Relaxed structures: Fe3SnC

In Fe3SnC, one Sn atom in 8 was replaced by As or In. All runs used one cell of 40 atoms, in which the atoms and the lattice relaxed.

Fe3SnC (Pm-3m), relaxed in PBEsol (our DFT code):
{"group": "Pm-3m", "cell": {"a": 3.782}, "sites": [["C", "1b", 0.5, 0.5, 0.5], ["Fe", "3c", 0, 0.5, 0.5], ["Sn", "1a", 0, 0, 0]]}

Fe3SnC (Pm-3m), relaxed in r2SCAN (VASP):
{"group": "Pm-3m", "cell": {"a": 3.801}, "sites": [["C", "1b", 0.5, 0.5, 0.5], ["Fe", "3c", 0, 0.5, 0.5], ["Sn", "1a", 0, 0, 0]]}

As substituting for Sn in Fe3SnC (Pm-3m), 1 in 8, relaxed in PBEsol (our DFT code):
{"group": "Pm-3m", "cell": {"a": 7.541}, "sites": [["As", "1a", 0, 0, 0], ["C", "8g", 0.2501, 0.2501, 0.2501], ["Fe", "12i", 0, 0.2434, 0.2434], ["Fe", "12j", 0.2489, 0.2489, 0.5], ["Sn", "1b", 0.5, 0.5, 0.5], ["Sn", "3c", 0, 0.5, 0.5], ["Sn", "3d", 0, 0, 0.5]]}

As substituting for Sn in Fe3SnC (Pm-3m), 1 in 8, relaxed in r2SCAN (VASP):
{"group": "Pm-3m", "cell": {"a": 7.579}, "sites": [["As", "1a", 0, 0, 0], ["C", "8g", 0.2501, 0.2501, 0.2501], ["Fe", "12i", 0, 0.2435, 0.2435], ["Fe", "12j", 0.2487, 0.2487, 0.5], ["Sn", "1b", 0.5, 0.5, 0.5], ["Sn", "3c", 0, 0.5, 0.5], ["Sn", "3d", 0, 0, 0.5]]}

In substituting for Sn in Fe3SnC (Pm-3m), 1 in 8, spin-polarized, relaxed in PBEsol (our DFT code):
{"group": "Pm-3m", "cell": {"a": 7.573}, "sites": [["C", "8g", 0.2496, 0.2496, 0.2496], ["Fe", "12i", 0, 0.2518, 0.2518], ["Fe", "12j", 0.2505, 0.2505, 0.5], ["In", "1a", 0, 0, 0], ["Sn", "1b", 0.5, 0.5, 0.5], ["Sn", "3c", 0, 0.5, 0.5], ["Sn", "3d", 0, 0, 0.5]]}

In substituting for Sn in Fe3SnC (Pm-3m), 1 in 8, spin-polarized, relaxed in r2SCAN (VASP) (doubtful):
{"group": "Pm-3m", "cell": {"a": 7.805}, "sites": [["C", "8g", 0.2495, 0.2495, 0.2495], ["Fe", "12i", 0, 0.2513, 0.2513], ["Fe", "12j", 0.2504, 0.2504, 0.5], ["In", "1a", 0, 0, 0], ["Sn", "1b", 0.5, 0.5, 0.5], ["Sn", "3c", 0, 0.5, 0.5], ["Sn", "3d", 0, 0, 0.5]]}
